Relaxed structures: NiSO

In NiSO, every Ni atom was replaced by Pd or Pt. Each began in the structure of NiSO, and the atoms and the lattice relaxed within its symmetry.

NiSO (R3m), relaxed in PBE+D3(BJ) (VASP) (doubtful):
{"group": "R3m", "cell": {"a": 3.072, "c": 14.406}, "sites": [["Ni", "3a", 0, 0, 0.0083], ["O", "3a", 0, 0, 0.4045], ["S", "3a", 0, 0, 0.5872]]}

PdSO (R3m), unstable to distortion according to a learned potential, relaxed in PBE+D3(BJ) (VASP) (doubtful):
{"group": "R3m", "cell": {"a": 3.29, "c": 15.373}, "sites": [["O", "3a", 0, 0, 0.5958], ["Pd", "3a", 0, 0, 0.994], ["S", "3a", 0, 0, 0.4102]]}

PtSO (R3m), unstable to distortion according to a learned potential, relaxed in PBE+D3(BJ) (VASP) (doubtful):
{"group": "R3m", "cell": {"a": 3.347, "c": 15.607}, "sites": [["O", "3a", 0, 0, 0.4018], ["Pt", "3a", 0, 0, 0.0045], ["S", "3a", 0, 0, 0.5937]]}

PtSO (R3m), held on the lattice of NiSO, relaxed in PBE+D3(BJ) (VASP) (doubtful):
{"group": "R3m", "cell": {"a": 3.072, "c": 14.407}, "sites": [["O", "3a", 0, 0, 0.4158], ["Pt", "3a", 0, 0, 0.006], ["S", "3a", 0, 0, 0.5782]]}
